Relaxed structures: SbBO3

In a sheet of SbBO3, one Sb atom in 6 was replaced by P, Ti or Zn. All runs used one cell of 30 atoms, in which the atoms and the in-plane lattice relaxed.

A sheet of SbBO3, relaxed in HSE06:
30
Lattice="9.2339 4.6214 0 -5.1059 4.8844 0 0 0 16.9826" pbc="T T F"
O 2.802 3.109 6.655
O -1.978 3.196 6.655
O 2.476 7.905 6.655
Sb -1.032 1.518 7.019
Sb 3.422 6.227 7.019
Sb -1.357 6.315 7.019
O 6.509 5.068 7.133
O -3.05 5.243 7.133
O 1.73 5.155 7.133
B 6.573 3.712 7.263
B 1.793 3.799 7.263
B -2.987 3.887 7.263
O 0.798 3.147 7.979
O 5.578 3.059 7.979
O 5.252 7.856 7.979
O -1.124 1.65 9.003
O -1.45 6.447 9.003
O 3.33 6.359 9.003
B 7.115 5.619 9.72
B 2.335 5.707 9.72
B -2.445 5.794 9.72
O 7.178 4.263 9.849
O -2.381 4.438 9.849
O 2.398 4.35 9.849
Sb 5.485 3.191 9.964
Sb 0.706 3.279 9.964
Sb 5.16 7.988 9.964
O 1.652 1.6 10.328
O 6.106 6.309 10.328
O 1.326 6.397 10.328

A sheet of SbBO3, relaxed in PBEsol:
30
Lattice="8.9234 4.6069 0 -4.9064 4.8131 0 0 0 16.9826" pbc="T T F"
O -1.855 3.238 6.64
O 2.755 3.169 6.64
O 2.458 7.914 6.64
Sb -0.898 1.536 7.015
Sb 3.415 6.212 7.015
Sb -1.195 6.28 7.015
O 6.249 5.119 7.192
O 1.64 5.188 7.192
O -2.97 5.256 7.192
B 1.733 3.824 7.274
B 6.343 3.756 7.274
B -2.877 3.893 7.274
O 0.722 3.123 7.949
O 5.332 3.054 7.949
O 5.035 7.799 7.949
O -1.019 1.621 9.033
O 3.295 6.297 9.033
O -1.315 6.366 9.033
B 6.894 5.527 9.709
B 2.284 5.596 9.709
B -2.326 5.664 9.709
O 2.377 4.232 9.791
O 6.987 4.164 9.791
O -2.233 4.301 9.791
Sb 5.212 3.14 9.968
Sb 0.602 3.208 9.968
Sb 4.915 7.884 9.968
O 1.558 1.506 10.343
O 5.872 6.182 10.343
O 1.262 6.251 10.343

A sheet of SbBO3, relaxed in r2SCAN:
30
Lattice="9.0882 4.6239 0 -5.0008 4.8381 0 0 0 16.9826" pbc="T T F"
O 2.775 3.133 6.663
O -1.921 3.204 6.663
O 2.471 7.9 6.663
Sb -0.962 1.521 7.012
Sb 3.43 6.216 7.012
Sb -1.266 6.288 7.012
O 6.394 5.103 7.169
O -2.998 5.246 7.169
O 1.698 5.174 7.169
B 6.458 3.743 7.276
B 1.762 3.815 7.276
B -2.935 3.886 7.276
O 0.751 3.147 7.97
O 5.448 3.076 7.97
O 5.143 7.842 7.97
O -1.056 1.62 9.013
O 3.336 6.315 9.013
O -1.36 6.386 9.013
B 2.326 5.647 9.707
B 7.022 5.576 9.707
B -2.37 5.719 9.707
O 7.086 4.216 9.813
O 2.389 4.288 9.813
O -2.307 4.359 9.813
Sb 0.657 3.246 9.971
Sb 5.353 3.174 9.971
Sb 5.049 7.941 9.971
O 1.617 1.562 10.319
O 1.312 6.329 10.319
O 6.009 6.257 10.319

A sheet of SbBO3, relaxed in r2SCAN+D3(BJ):
30
Lattice="8.9919 4.6138 0 -4.9409 4.8141 0 0 0 16.9826" pbc="T T F"
O 2.748 3.137 6.662
O -1.896 3.204 6.662
O 2.452 7.885 6.662
Sb -0.928 1.525 7.008
Sb 3.42 6.205 7.008
Sb -1.224 6.272 7.008
O 6.32 5.108 7.182
O -2.969 5.242 7.182
O 1.675 5.175 7.182
B 6.382 3.75 7.28
B 1.738 3.816 7.28
B -2.906 3.883 7.28
O 0.726 3.145 7.969
O 5.37 3.078 7.969
O 5.073 7.826 7.969
O -1.022 1.602 9.014
O -1.319 6.349 9.014
O 3.325 6.283 9.014
B 6.957 5.545 9.703
B 2.313 5.612 9.703
B -2.331 5.678 9.703
O 7.02 4.186 9.8
O -2.269 4.319 9.8
O 2.376 4.253 9.8
Sb 0.631 3.223 9.975
Sb 5.275 3.156 9.975
Sb 4.979 7.903 9.975
O 1.599 1.543 10.321
O 5.947 6.224 10.321
O 1.303 6.29 10.321

A sheet of SbBO3, relaxed in HISS:
30
Lattice="9.2112 4.6247 0 -5.0753 4.852 0 0 0 16.9826" pbc="T T F"
O 2.788 3.087 6.684
O -1.974 3.163 6.684
O 2.475 7.863 6.684
Sb -1.019 1.505 7.02
Sb 3.43 6.205 7.02
Sb -1.332 6.281 7.02
O 1.751 5.144 7.143
O 6.514 5.068 7.143
O -3.011 5.219 7.143
B 6.55 3.717 7.276
B 1.788 3.793 7.276
B -2.974 3.868 7.276
O 5.549 3.085 7.992
O 0.787 3.161 7.992
O 5.236 7.861 7.992
O -1.1 1.615 8.991
O 3.349 6.316 8.991
O -1.413 6.392 8.991
B 7.11 5.608 9.706
B 2.348 5.684 9.706
B -2.414 5.76 9.706
O 2.385 4.333 9.839
O 7.147 4.257 9.839
O -2.378 4.409 9.839
Sb 5.468 3.196 9.963
Sb 0.706 3.271 9.963
Sb 5.155 7.972 9.963
O 1.661 1.613 10.299
O 6.11 6.314 10.299
O 1.348 6.39 10.299

P substituting for Sb in a sheet of SbBO3, 1 in 6, relaxed in HSE06:
30
Lattice="9.5755 4.689 0 -5.2143 4.8081 0 0 0 16.9826" pbc="T T F"
O 2.999 3.02 6.601
O -2.156 3.082 6.566
O 2.63 7.836 6.675
Sb -1.242 1.405 7.003
Sb 3.618 6.184 7.027
O 6.663 5.018 7.061
O 1.956 5.074 7.105
Sb -1.338 6.132 7.053
O -3.076 5.165 7.161
B 2.055 3.729 7.278
B 6.785 3.67 7.254
B -3.093 3.805 7.255
O 5.831 3.004 7.998
O 5.5 7.877 8.01
O 1.161 3.101 8.149
O -1.359 1.678 8.929
O 3.5 6.3 9.009
O -1.45 6.398 9.01
B 2.485 5.694 9.719
B 7.294 5.733 9.725
B -2.502 5.883 9.739
P 1.157 3.358 9.78
O 2.514 4.307 9.809
O 7.358 4.367 9.852
Sb 5.739 3.223 9.976
O -2.602 4.556 9.963
Sb 5.366 8.086 9.993
O 1.778 1.95 10.284
O 1.525 6.393 10.364
O 6.323 6.428 10.394

P substituting for Sb in a sheet of SbBO3, 1 in 6, relaxed in PBEsol:
30
Lattice="9.141 4.637 0 -4.9847 4.7669 0 0 0 16.9826" pbc="T T F"
O 2.889 3.08 6.599
O -1.925 3.161 6.633
O 2.57 7.846 6.66
Sb -1.184 6.135 7.044
Sb 3.547 6.159 7.022
Sb -1.027 1.441 7.055
O 6.357 5.06 7.112
O 1.79 5.104 7.159
O -2.985 5.188 7.221
B 1.913 3.75 7.28
B 6.487 3.701 7.253
B -2.933 3.823 7.292
O 5.497 2.995 7.943
O 5.197 7.774 7.978
O 0.984 3.065 8.095
O -1.191 1.664 9.004
O 3.389 6.23 9.035
O -1.321 6.333 9.041
B 2.344 5.591 9.698
B 6.999 5.607 9.726
B -2.405 5.763 9.709
P 0.987 3.279 9.761
O 2.4 4.197 9.764
O 7.09 4.232 9.795
O -2.46 4.431 9.919
Sb 5.369 3.168 9.957
Sb 5.014 7.927 9.998
O 1.601 1.845 10.237
O 5.986 6.25 10.4
O 1.363 6.259 10.35

P substituting for Sb in a sheet of SbBO3, 1 in 6, relaxed in r2SCAN:
30
Lattice="9.3316 4.6965 0 -5.0563 4.7644 0 0 0 16.9826" pbc="T T F"
O 2.925 3.048 6.602
O -2.015 3.1 6.608
O 2.611 7.83 6.685
Sb -1.103 1.404 7.018
Sb -1.226 6.118 7.045
Sb 3.594 6.166 7.027
O 1.881 5.097 7.145
O 6.511 5.07 7.089
O -2.99 5.162 7.197
B 1.974 3.745 7.282
B 6.61 3.715 7.26
B -2.984 3.799 7.28
O 5.623 3.048 7.972
O 5.349 7.851 8.003
O 1.058 3.096 8.126
O -1.23 1.64 8.957
O 3.468 6.251 9.023
O -1.352 6.359 9.02
B 2.426 5.644 9.705
B 7.153 5.69 9.717
B -2.415 5.811 9.721
P 1.064 3.326 9.773
O 2.45 4.254 9.79
O 7.203 4.319 9.812
O -2.489 4.481 9.934
Sb 5.526 3.234 9.969
Sb 5.204 8.037 10.002
O 1.677 1.903 10.254
O 1.455 6.34 10.337
O 6.173 6.376 10.388

P substituting for Sb in a sheet of SbBO3, 1 in 6, relaxed in r2SCAN+D3(BJ):
30
Lattice="9.2107 4.6906 0 -4.9833 4.7438 0 0 0 16.9826" pbc="T T F"
O -1.96 3.105 6.625
O 2.877 3.053 6.596
O 2.59 7.819 6.686
Sb -1.049 1.405 7.02
Sb -1.184 6.111 7.039
Sb 3.575 6.155 7.026
O 6.429 5.082 7.099
O 1.846 5.101 7.157
O -2.953 5.155 7.212
B 1.931 3.75 7.281
B 6.521 3.728 7.262
B -2.937 3.794 7.292
O 5.524 3.062 7.965
O 5.273 7.832 8.007
O 1.009 3.097 8.118
O -1.175 1.615 8.962
O 3.447 6.22 9.026
O -1.311 6.333 9.018
B 2.398 5.617 9.699
B 7.082 5.661 9.714
B -2.375 5.777 9.712
P 1.023 3.31 9.771
O 2.417 4.227 9.781
O 7.122 4.289 9.799
O -2.44 4.449 9.928
Sb 5.428 3.227 9.967
Sb 5.127 8.002 10.011
O 1.637 1.884 10.24
O 1.429 6.311 10.331
O 6.107 6.346 10.392

P substituting for Sb in a sheet of SbBO3, 1 in 6, relaxed in HISS:
30
Lattice="9.4622 4.6735 0 -5.1502 4.7874 0 0 0 16.9826" pbc="T T F"
O 2.949 3.004 6.618
O -2.108 3.068 6.614
O 2.602 7.798 6.716
Sb -1.185 1.405 7.011
Sb 3.598 6.165 7.033
O 6.615 5.018 7.072
O 1.944 5.066 7.123
Sb -1.308 6.119 7.051
O -3.027 5.149 7.168
B 2.015 3.724 7.284
B 6.702 3.675 7.27
B -3.053 3.796 7.274
O 5.728 3.034 8.003
O 5.421 7.864 8.023
O 1.112 3.108 8.148
O -1.292 1.631 8.929
O 3.488 6.245 9.002
O -1.427 6.363 8.997
B 2.459 5.66 9.702
B 7.23 5.698 9.717
B -2.477 5.853 9.723
P 1.116 3.341 9.773
O 2.465 4.28 9.799
O 7.258 4.337 9.844
O -2.585 4.533 9.947
Sb 5.645 3.211 9.971
Sb 5.29 8.044 9.993
O 1.739 1.94 10.253
O 1.499 6.374 10.317
O 6.267 6.413 10.365

Ti substituting for Sb in a sheet of SbBO3, 1 in 6, spin-polarized, relaxed in HSE06:
30
Lattice="9.0284 4.5692 0 -5.0636 4.9679 0 0 0 16.9826" pbc="T T F"
O -2.139 3.213 6.552
O 2.847 3.115 6.745
O 2.43 7.929 6.68
O 1.63 5.136 6.805
Sb -1.052 1.617 6.855
B 1.691 3.79 7.033
Sb 3.3 6.195 7.062
Sb -1.294 6.39 7.121
O 6.377 5.004 7.172
B 6.503 3.653 7.305
B -2.995 3.939 7.334
O -2.995 5.302 7.293
O 0.593 3.171 7.584
O 5.558 2.974 8.069
O 5.124 7.86 8.158
O -1.045 1.811 8.917
O 3.019 6.15 9.023
O -1.384 6.521 9.114
Ti 0.645 2.92 9.507
B 7.058 5.68 9.709
O 7.157 4.334 9.814
B -2.365 5.812 9.792
B 1.947 5.763 9.81
O 1.536 4.474 9.9
Sb 5.429 3.313 10.031
O -2.189 4.471 10.018
Sb 5.125 8.023 10.128
O 1.564 1.465 10.219
O 6.085 6.334 10.4
O 1.314 6.698 10.591

Ti substituting for Sb in a sheet of SbBO3, 1 in 6, spin-polarized, relaxed in PBEsol:
30
Lattice="8.7449 4.5596 0 -4.8797 4.9071 0 0 0 16.9826" pbc="T T F"
O -2.07 3.252 6.487
O 2.44 7.946 6.642
Sb -0.981 1.629 6.83
O 2.817 3.179 6.78
O 1.559 5.188 6.911
B 1.651 3.833 7.093
Sb 3.324 6.196 7.065
Sb -1.159 6.338 7.115
O 6.108 5.027 7.186
B 6.3 3.674 7.289
B -2.926 3.94 7.311
O -2.95 5.307 7.345
O 0.535 3.186 7.612
O 5.371 2.925 8.031
O 4.901 7.786 8.093
O -1.011 1.791 8.916
O 3.047 6.161 9.073
O -1.224 6.384 9.141
Ti 0.634 2.881 9.52
B 6.816 5.602 9.677
O 6.969 4.249 9.764
B -2.249 5.678 9.787
B 1.964 5.713 9.835
O 1.597 4.399 9.889
Sb 5.185 3.258 10.018
O -2.124 4.326 9.968
Sb 4.834 7.908 10.095
O 1.535 1.45 10.258
O 5.789 6.191 10.363
O 1.295 6.602 10.643

Ti substituting for Sb in a sheet of SbBO3, 1 in 6, spin-polarized, relaxed in r2SCAN:
30
Lattice="8.8583 4.6024 0 -4.9242 4.9172 0 0 0 16.9826" pbc="T T F"
O -2.103 3.212 6.528
O 2.464 7.942 6.665
Sb -0.994 1.62 6.842
O 2.8 3.145 6.78
O 1.613 5.188 6.881
B 1.655 3.837 7.077
Sb 3.339 6.206 7.065
Sb -1.2 6.35 7.097
O 6.242 5.047 7.178
B 6.382 3.695 7.292
B -2.944 3.931 7.334
O -2.944 5.296 7.327
O 0.531 3.228 7.605
O 5.432 2.986 8.033
O 5.004 7.862 8.147
O -1.006 1.77 8.913
O 3.064 6.169 9.045
O -1.249 6.424 9.107
Ti 0.643 2.914 9.527
B 6.924 5.657 9.688
O 7.025 4.306 9.779
B -2.247 5.728 9.785
B 1.985 5.743 9.812
O 1.614 4.435 9.889
Sb 5.268 3.306 10.008
O -2.106 4.379 9.987
Sb 4.996 8 10.131
O 1.571 1.468 10.242
O 5.941 6.297 10.384
O 1.314 6.651 10.591

Ti substituting for Sb in a sheet of SbBO3, 1 in 6, spin-polarized, relaxed in r2SCAN+D3(BJ):
30
Lattice="8.7568 4.619 0 -4.8405 4.8823 0 0 0 16.9826" pbc="T T F"
O -2.078 3.199 6.51
O 2.477 7.934 6.658
Sb -0.957 1.616 6.838
O 2.764 3.149 6.771
O 1.602 5.202 6.912
B 1.633 3.849 7.089
Sb 3.348 6.2 7.069
Sb -1.146 6.321 7.083
O 6.168 5.067 7.176
B 6.309 3.715 7.284
B -2.903 3.915 7.333
O -2.9 5.278 7.341
O 0.507 3.246 7.619
O 5.355 3.001 8.015
O 4.955 7.853 8.152
O -0.986 1.747 8.909
O 3.076 6.158 9.055
O -1.184 6.381 9.097
Ti 0.631 2.913 9.541
B 6.848 5.645 9.683
O 6.943 4.295 9.76
B -2.179 5.685 9.781
B 1.996 5.726 9.818
O 1.632 4.417 9.894
Sb 5.176 3.305 9.994
O -2.041 4.337 9.979
Sb 4.942 7.99 10.136
O 1.563 1.464 10.248
O 5.878 6.284 10.396
O 1.319 6.629 10.595

Ti substituting for Sb in a sheet of SbBO3, 1 in 6, spin-polarized, relaxed in HISS:
30
Lattice="8.9609 4.581 0 -5.002 4.9339 0 0 0 16.9826" pbc="T T F"
O -2.117 3.176 6.578
O 2.431 7.894 6.699
O 2.821 3.096 6.772
O 1.649 5.132 6.829
Sb -1.025 1.603 6.863
B 1.68 3.791 7.048
Sb 3.307 6.183 7.068
Sb -1.249 6.358 7.117
O 6.351 5.012 7.184
B 6.451 3.664 7.313
B -2.961 3.921 7.344
O -2.935 5.277 7.297
O 0.576 3.186 7.591
O 5.499 3 8.071
O 5.086 7.877 8.172
O -1.029 1.781 8.91
O 3.029 6.137 9.014
O -1.329 6.465 9.097
Ti 0.626 2.924 9.512
B 7.002 5.673 9.697
O 7.079 4.332 9.807
B 1.961 5.748 9.799
B -2.311 5.772 9.777
O 1.552 4.464 9.889
Sb 5.367 3.315 10.02
O -2.151 4.431 10.006
Sb 5.095 8.021 10.126
O 1.563 1.461 10.195
O 6.043 6.343 10.381
O 1.322 6.685 10.563

Zn substituting for Sb in a sheet of SbBO3, 1 in 6, spin-polarized, relaxed in HSE06:
30
Lattice="8.5426 4.5828 0 -4.7391 4.8576 0 0 0 16.9826" pbc="T T F"
O -2.108 3.152 6.441
O 2.757 3.011 6.551
O 2.457 7.939 6.725
Sb -0.879 1.659 6.833
O 1.817 5.148 6.894
B 1.704 3.759 6.974
O 5.88 5.028 7.055
Sb -1.113 6.216 7.134
B 6.098 3.708 7.289
B -2.879 3.869 7.29
O -2.899 5.215 7.311
Sb 3.363 6.318 7.34
O 0.528 3.26 7.445
O 5.205 2.951 8.033
O 4.793 7.759 8.169
O -1.037 1.79 8.828
O -1.342 6.479 9.101
O 3.03 6.239 9.228
Zn 0.607 2.899 9.511
O 6.752 4.278 9.706
B 6.683 5.632 9.677
B -2.255 5.682 9.807
O 1.76 4.328 9.861
B 1.922 5.625 9.906
Sb 4.999 3.262 10.028
O -1.939 4.334 9.958
O 1.325 1.278 10.278
Sb 4.871 8 10.257
O 5.797 6.277 10.485
O 1.154 6.513 10.624

Zn substituting for Sb in a sheet of SbBO3, 1 in 6, spin-polarized, relaxed in PBEsol (doubtful):
30
Lattice="8.2842 4.7957 0 -4.3468 4.6201 0 0 0 16.9826" pbc="T T F"
O -2.016 3.08 6.354
O 2.648 3.062 6.431
O 2.678 7.95 6.709
Sb -0.671 1.651 6.782
O 5.649 5.195 6.937
B 1.666 3.833 6.977
O 1.818 5.211 7
Sb -0.787 6.059 7.111
B -2.665 3.767 7.333
B 5.886 3.875 7.254
Sb 3.557 6.241 7.337
O 0.465 3.327 7.443
O -2.654 5.125 7.42
O 4.953 3.115 7.958
O 4.864 7.824 8.268
O -0.931 1.675 8.772
O -0.978 6.304 9.124
O 3.255 6.094 9.275
O 6.572 4.337 9.548
Zn 0.438 2.99 9.614
B 6.582 5.695 9.649
O 1.882 4.203 9.778
B -1.885 5.5 9.84
B 2.097 5.509 9.891
Sb 4.755 3.362 10.004
O -1.522 4.146 10.029
O 1.283 1.304 10.313
Sb 4.916 8.078 10.322
O 5.853 6.336 10.615
O 1.352 6.39 10.648

Zn substituting for Sb in a sheet of SbBO3, 1 in 6, spin-polarized, relaxed in r2SCAN:
30
Lattice="8.3729 4.7157 0 -4.4923 4.714 0 0 0 16.9826" pbc="T T F"
O -2.066 3.114 6.399
O 2.678 3.035 6.491
O 2.574 7.922 6.723
Sb -0.755 1.675 6.784
B 1.674 3.811 6.977
O 5.738 5.139 7.01
O 1.832 5.189 6.963
Sb -0.921 6.125 7.124
B -2.756 3.818 7.333
B 5.959 3.81 7.271
Sb 3.493 6.266 7.328
O 0.475 3.31 7.432
O -2.752 5.169 7.396
O 5.034 3.063 7.994
O 4.821 7.811 8.248
O -0.956 1.707 8.778
O -1.12 6.378 9.117
O 3.168 6.141 9.237
Zn 0.497 2.943 9.564
O 6.639 4.31 9.606
B 6.628 5.665 9.652
O 1.82 4.252 9.783
B -2.026 5.582 9.838
B 2.028 5.55 9.874
Sb 4.849 3.321 10.016
O -1.688 4.228 10
O 1.304 1.313 10.315
Sb 4.907 8.042 10.313
O 5.849 6.321 10.56
O 1.281 6.437 10.615

Zn substituting for Sb in a sheet of SbBO3, 1 in 6, spin-polarized, relaxed in r2SCAN+D3(BJ):
30
Lattice="8.2732 4.7561 0 -4.38 4.6506 0 0 0 16.9826" pbc="T T F"
O -2.052 3.095 6.379
O 2.628 3.035 6.451
O 2.595 7.918 6.72
Sb -0.702 1.683 6.764
B 1.658 3.825 6.978
O 1.841 5.195 6.995
O 5.639 5.181 7.007
Sb -0.841 6.082 7.115
B -2.702 3.794 7.344
B 5.867 3.852 7.273
Sb 3.522 6.254 7.32
O 0.454 3.332 7.431
O -2.684 5.142 7.427
O 4.938 3.103 7.986
O 4.81 7.813 8.272
O -0.927 1.672 8.751
O -1.024 6.315 9.121
O 3.229 6.076 9.233
Zn 0.438 2.969 9.602
O 6.567 4.31 9.567
B 6.582 5.662 9.636
O 1.845 4.209 9.762
B -1.929 5.526 9.847
B 2.076 5.504 9.864
Sb 4.77 3.328 10.019
O -1.58 4.169 10.02
O 1.287 1.313 10.323
Sb 4.894 8.03 10.332
O 5.852 6.319 10.585
O 1.347 6.395 10.614
